Relaxed structures: Mg6As3Bi

Biaxial strain was applied to Mg6As3Bi in the (0001) plane. Positive strain is tensile. Indices refer to the conventional cell of the ordered crystal (R-3m). The atoms and the rest of the lattice relaxed, so that the only stress is the imposed one.

Mg6As3Bi (R-3m), -1.5% biaxial strain in the (0001) plane, relaxed in PBEsol (VASP):
{"group": "R-3m", "cell": {"a": 9.014, "c": 10.476}, "sites": [["As", "9d", 0, 0.5, 0.5], ["Bi", "3b", 0, 0, 0.5], ["Mg", "18h", 0.0207, 0.5103, 0.7597]]}

Mg6As3Bi (R-3m), -0.75% biaxial strain in the (0001) plane, relaxed in PBEsol (VASP):
{"group": "R-3m", "cell": {"a": 9.083, "c": 10.388}, "sites": [["As", "9d", 0, 0.5, 0.5], ["Bi", "3b", 0, 0, 0.5], ["Mg", "18h", 0.0218, 0.5109, 0.7616]]}

Mg6As3Bi (R-3m), +0.75% biaxial strain in the (0001) plane, relaxed in PBEsol (VASP):
{"group": "R-3m", "cell": {"a": 9.22, "c": 10.187}, "sites": [["As", "9d", 0, 0.5, 0.5], ["Bi", "3b", 0, 0, 0.5], ["Mg", "18h", 0.0247, 0.5123, 0.766]]}

Mg6As3Bi (R-3m), +1.5% biaxial strain in the (0001) plane, relaxed in PBEsol (VASP):
{"group": "R-3m", "cell": {"a": 9.289, "c": 10.055}, "sites": [["As", "9d", 0, 0.5, 0.5], ["Bi", "3b", 0, 0, 0.5], ["Mg", "18h", 0.0266, 0.5133, 0.7692]]}

Mg6As3Bi (R-3m), +1.5% biaxial strain in the (0001) plane, other dimensions held, relaxed in PBEsol (VASP):
{"group": "R-3m", "cell": {"a": 9.289, "c": 10.288}, "sites": [["As", "9d", 0, 0.5, 0.5], ["Bi", "3b", 0, 0, 0.5], ["Mg", "18h", 0.0241, 0.5121, 0.7653]]}
